Relaxed structures: BaMoO4

In BaMoO4, every Ba atom was replaced by Sr or Pb. Each began in the structure of BaMoO4, and the atoms and the lattice relaxed within its symmetry.

SrMoO4 (I41/a), relaxed in LDA (GPAW):
{"group": "I4_1/a", "origin": 2, "cell": {"a": 5.305, "c": 11.654}, "sites": [["Mo", "4a", 0, 0.25, 0.125], ["O", "16f", 0.1427, 0.0152, 0.208], ["Sr", "4b", 0, 0.25, 0.625]]}

PbMoO4 (I41/a), held on the lattice of BaMoO4, relaxed in PBEsol (VASP):
{"group": "I4_1/a", "origin": 2, "cell": {"a": 5.576, "c": 12.609}, "sites": [["Mo", "4b", 0, 0.25, 0.625], ["O", "16f", 0.1301, 0.0162, 0.703], ["Pb", "4a", 0, 0.25, 0.125]]}

PbMoO4 (I41/a), held on the lattice of BaMoO4, relaxed in LDA (GPAW):
{"group": "I4_1/a", "origin": 2, "cell": {"a": 5.508, "c": 12.418}, "sites": [["Mo", "4a", 0, 0.25, 0.125], ["O", "16f", 0.1306, 0.0176, 0.2032], ["Pb", "4b", 0, 0.25, 0.625]]}
